Crystal record: TmFeGe (Pmc21)

The starting structure is that of ScNiP (Pnma), with Sc replaced by Tm, Ni replaced by Fe, and P replaced by Ge.

VASP relaxed the atoms and the lattice in PBE, with PBE PAW potentials (Fe_pv, Ge_d, Tm_3), a 520 eV cutoff, Gaussian smearing of 0.1 eV and 7×4×2 k-points along the computed cell's own vectors. The spins are collinear and spin–orbit coupling is left out, so no moment has an orbital part. An atom's moment is the part within a sphere round it, so the atoms' moments needn't add up to the cell's. In a test, such moments on V to Ni lay typically 0.2 to 0.4 μB from measured ordered moments. In a test, a search of spin orders like the one below ended with antiparallel spins for three in four known antiferromagnets, and with parallel ones for seven in eight ferromagnets.

Computing times, on virtual CPUs of a shared Intel Xeon server
Method | k-points | Work | Runs | Total CPU time
PBE (VASP) | 7×4×2 | 1 cell of 24 atoms, relaxed | 12 | 15 h
A total includes any relaxation, mostly from another method's geometry, and further runs for band edges, spin states, other properties or references, whose cells and meshes can differ.

The relaxed crystal lies within 0.1 Å of the higher symmetry Pnma. In a test of crystals so near a higher symmetry, about one in twenty had stopped over 1 meV per atom short of its minimum. The 4f electrons of Tm are frozen in the core, as in Tm³⁺, so no computed moment includes theirs. By Hund's rules the free ion has 7 μB, from spin and orbit together, and a crystal's field can lower that. The PBE formation energy is against the pure elements, each relaxed by the same method, and has no fitted corrections. In a test on known compounds, such values lay typically 0.05 eV per atom from measured enthalpies, and over 0.18 in one case of ten. It doesn't show whether the crystal is stable against other compounds.

The crystal is orthorhombic (Pmc21). Its 24-atom cell in extended XYZ format, in Å:
24
Lattice="0 -3.8716 0 -6.9357 0 0 0 0 -15.9757" pbc="T T T"
Fe -2.609 -2.904 -11.549
Fe -6.077 -2.904 -8.421
Fe -0.865 -0.968 -15.527
Fe -4.332 -0.968 -12.43
Fe -2.609 -2.904 -3.561
Fe -6.077 -2.904 -0.433
Fe -0.865 -0.968 -7.539
Fe -4.332 -0.968 -4.442
Ge -1.608 -2.904 -8.945
Ge -5.075 -2.904 -11.025
Ge -5.324 -0.968 -15.003
Ge -1.856 -0.968 -12.954
Ge -1.608 -2.904 -0.957
Ge -5.075 -2.904 -3.037
Ge -5.324 -0.968 -7.015
Ge -1.856 -0.968 -4.967
Tm -3.695 -0.968 -9.436
Tm -6.707 -2.904 -13.415
Tm -0.227 -0.968 -10.534
Tm -3.24 -2.904 -14.542
Tm -3.695 -0.968 -1.448
Tm -6.707 -2.904 -5.427
Tm -0.227 -0.968 -2.546
Tm -3.24 -2.904 -6.554

Spin moments in μB, without the 4f electrons of Tm, in the same order of atoms:
PBE: 2.19 2.19 −2.24 2.24 −2.19 −2.19 2.24 −2.24 −0.04 −0.04 0.02 −0.02 0.04 0.04 −0.02 0.02 −0.16 −0.04 −0.16 0.04 0.16 0.04 0.16 −0.04

Net spin moment of the 24-atom cell, without the 4f electrons of Tm: PBE gives 0.00 μB
Formation energy: PBE gives −0.516 eV/atom
Volume: PBE gives 17.87 Å³ per atom

In PBE the state given has antiparallel spins that cancel, and no gap or one of under 0.1 eV. Its spins started with sizes of 3 μB on Fe. The cell was doubled to hold this order. The crystal was first relaxed from a start with parallel spins, and two other patterns of signs were then tried at that geometry. The lower lay 10 meV per atom of Fe below the first state, so it was relaxed in its turn and is the one given. The first had parallel spins, with a net moment of 15.03 μB for this cell. So small a difference leaves the true order open. The relaxation kept the symmetry of the atoms and their starting spins. Any distortions of under 0.02 Å were then averaged out. The crystal started in the space group Pnma and ended in Pmc21. That change may belong to this one state at 0 K, and need not be seen in a sample.